Relaxed structures: TiAu4

In TiAu4, one Ti atom in 6 was replaced by Cr, Ni or Ru. All runs used one cell of 30 atoms, in which the atoms and the lattice relaxed.

Cr substituting for Ti in TiAu4 (C2/m), 1 in 6, spin-polarized, relaxed in r2SCAN:
{"group": "C2/m", "cell": {"a": 9.217, "b": 11.979, "c": 9.219, "beta": 90.11}, "sites": [["Au", "4i", 0.0947, 0, 0.6971], ["Au", "4i", 0.0962, 0.5, 0.1992], ["Au", "4i", 0.1975, 0.5, 0.9067], ["Au", "4i", 0.1989, 0, 0.4027], ["Au", "8j", 0.094, 0.3335, 0.6995], ["Au", "8j", 0.0948, 0.1674, 0.2], ["Au", "8j", 0.1993, 0.3341, 0.4071], ["Au", "8j", 0.1999, 0.168, 0.9043], ["Cr", "2a", 0, 0, 0], ["Ti", "2d", 0, 0.5, 0.5], ["Ti", "4g", 0, 0.332, 0], ["Ti", "4h", 0, 0.1665, 0.5]]}

Cr substituting for Ti in TiAu4 (C2/m), 1 in 6, spin-polarized, relaxed in PBEsol:
{"group": "C2/m", "cell": {"a": 9.115, "b": 11.918, "c": 9.114, "beta": 90.07}, "sites": [["Au", "4i", 0.0951, 0, 0.6988], ["Au", "4i", 0.0957, 0.5, 0.1992], ["Au", "4i", 0.199, 0.5, 0.9057], ["Au", "4i", 0.1992, 0, 0.4036], ["Au", "8j", 0.0948, 0.3334, 0.6997], ["Au", "8j", 0.0952, 0.167, 0.2], ["Au", "8j", 0.1995, 0.3338, 0.4059], ["Au", "8j", 0.2, 0.1675, 0.9042], ["Cr", "2a", 0, 0, 0], ["Ti", "2d", 0, 0.5, 0.5], ["Ti", "4g", 0, 0.3322, 0], ["Ti", "4h", 0, 0.1665, 0.5]]}

Cr substituting for Ti in TiAu4 (C2/m), 1 in 6, spin-polarized, relaxed in HSE06:
{"group": "C2/m", "cell": {"a": 9.212, "b": 11.964, "c": 9.216, "beta": 90.09}, "sites": [["Au", "4i", 0.0948, 0, 0.6964], ["Au", "4i", 0.0967, 0.5, 0.1992], ["Au", "4i", 0.1966, 0.5, 0.9065], ["Au", "4i", 0.1988, 0, 0.4024], ["Au", "8j", 0.0938, 0.3336, 0.6991], ["Au", "8j", 0.0953, 0.1677, 0.2006], ["Au", "8j", 0.1995, 0.3342, 0.4072], ["Au", "8j", 0.2001, 0.1685, 0.9039], ["Cr", "2a", 0, 0, 0], ["Ti", "2d", 0, 0.5, 0.5], ["Ti", "4g", 0, 0.3319, 0], ["Ti", "4h", 0, 0.1665, 0.5]]}

Ni substituting for Ti in TiAu4 (C2/m), 1 in 6, relaxed in r2SCAN:
{"group": "C2/m", "cell": {"a": 9.191, "b": 11.947, "c": 9.187, "beta": 90.12}, "sites": [["Au", "4i", 0.0943, 0, 0.7016], ["Au", "4i", 0.0947, 0.5, 0.198], ["Au", "4i", 0.1979, 0, 0.405], ["Au", "4i", 0.2016, 0.5, 0.9064], ["Au", "8j", 0.0947, 0.1662, 0.1977], ["Au", "8j", 0.0949, 0.333, 0.6996], ["Au", "8j", 0.1981, 0.1669, 0.9052], ["Au", "8j", 0.199, 0.3337, 0.4055], ["Ni", "2a", 0, 0, 0], ["Ti", "2d", 0, 0.5, 0.5], ["Ti", "4g", 0, 0.3326, 0], ["Ti", "4h", 0, 0.1666, 0.5]]}

Ni substituting for Ti in TiAu4 (C2/m), 1 in 6, relaxed in PBEsol:
{"group": "C2/m", "cell": {"a": 9.091, "b": 11.901, "c": 9.087, "beta": 90.07}, "sites": [["Au", "4i", 0.0948, 0, 0.7025], ["Au", "4i", 0.0949, 0.5, 0.1981], ["Au", "4i", 0.1982, 0, 0.4052], ["Au", "4i", 0.2022, 0.5, 0.9055], ["Au", "8j", 0.0953, 0.1663, 0.1984], ["Au", "8j", 0.0955, 0.3331, 0.6998], ["Au", "8j", 0.1985, 0.1668, 0.9048], ["Au", "8j", 0.1993, 0.3337, 0.4047], ["Ni", "2a", 0, 0, 0], ["Ti", "2d", 0, 0.5, 0.5], ["Ti", "4g", 0, 0.3324, 0], ["Ti", "4h", 0, 0.1666, 0.5]]}

Ni substituting for Ti in TiAu4 (C2/m), 1 in 6, relaxed in HSE06:
{"group": "C2/m", "cell": {"a": 9.188, "b": 11.909, "c": 9.19, "beta": 90.11}, "sites": [["Au", "4i", 0.0942, 0, 0.7012], ["Au", "4i", 0.0951, 0.5, 0.1978], ["Au", "4i", 0.1977, 0, 0.4048], ["Au", "4i", 0.2009, 0.5, 0.9064], ["Au", "8j", 0.0947, 0.3332, 0.6992], ["Au", "8j", 0.0955, 0.1667, 0.1981], ["Au", "8j", 0.1976, 0.167, 0.9051], ["Au", "8j", 0.1991, 0.3339, 0.4057], ["Ni", "2a", 0, 0, 0], ["Ti", "2d", 0, 0.5, 0.5], ["Ti", "4g", 0, 0.3323, 0], ["Ti", "4h", 0, 0.1667, 0.5]]}

Ru substituting for Ti in TiAu4 (C2/m), 1 in 6, spin-polarized, relaxed in r2SCAN:
{"group": "C2/m", "cell": {"a": 9.209, "b": 12.009, "c": 9.209, "beta": 90.06}, "sites": [["Au", "4i", 0.0934, 0, 0.3014], ["Au", "4i", 0.095, 0.5, 0.8008], ["Au", "4i", 0.1986, 0.5, 0.094], ["Au", "4i", 0.1992, 0, 0.5946], ["Au", "8j", 0.0939, 0.3337, 0.3013], ["Au", "8j", 0.0955, 0.168, 0.7992], ["Au", "8j", 0.1995, 0.3337, 0.5939], ["Au", "8j", 0.2, 0.168, 0.0958], ["Ru", "2a", 0, 0, 0], ["Ti", "2d", 0, 0.5, 0.5], ["Ti", "4g", 0, 0.3331, 0], ["Ti", "4h", 0, 0.1665, 0.5]]}

Ru substituting for Ti in TiAu4 (C2/m), 1 in 6, spin-polarized, relaxed in PBEsol:
{"group": "C2/m", "cell": {"a": 9.103, "b": 11.951, "c": 9.103, "beta": 90.03}, "sites": [["Au", "4i", 0.0938, 0, 0.7004], ["Au", "4i", 0.0943, 0.5, 0.1988], ["Au", "4i", 0.1993, 0, 0.4063], ["Au", "4i", 0.2002, 0.5, 0.9056], ["Au", "8j", 0.095, 0.3335, 0.6992], ["Au", "8j", 0.0962, 0.1677, 0.201], ["Au", "8j", 0.1996, 0.3335, 0.405], ["Au", "8j", 0.2003, 0.1675, 0.9041], ["Ru", "2a", 0, 0, 0], ["Ti", "2d", 0, 0.5, 0.5], ["Ti", "4g", 0, 0.3326, 0], ["Ti", "4h", 0, 0.1668, 0.5]]}

Ru substituting for Ti in TiAu4 (C2/m), 1 in 6, spin-polarized, relaxed in HSE06 (doubtful):
{"group": "C2/m", "cell": {"a": 9.216, "b": 12.111, "c": 9.202, "beta": 90.23}, "sites": [["Au", "4i", 0.0939, 0.5, 0.1987], ["Au", "4i", 0.095, 0, 0.7019], ["Au", "4i", 0.198, 0, 0.4071], ["Au", "4i", 0.2012, 0.5, 0.9054], ["Au", "8j", 0.0963, 0.1685, 0.201], ["Au", "8j", 0.0972, 0.3345, 0.6991], ["Au", "8j", 0.198, 0.3337, 0.4045], ["Au", "8j", 0.1997, 0.1676, 0.9034], ["Ru", "2a", 0, 0, 0], ["Ti", "2d", 0, 0.5, 0.5], ["Ti", "4g", 0, 0.3329, 0], ["Ti", "4h", 0, 0.1673, 0.5]]}
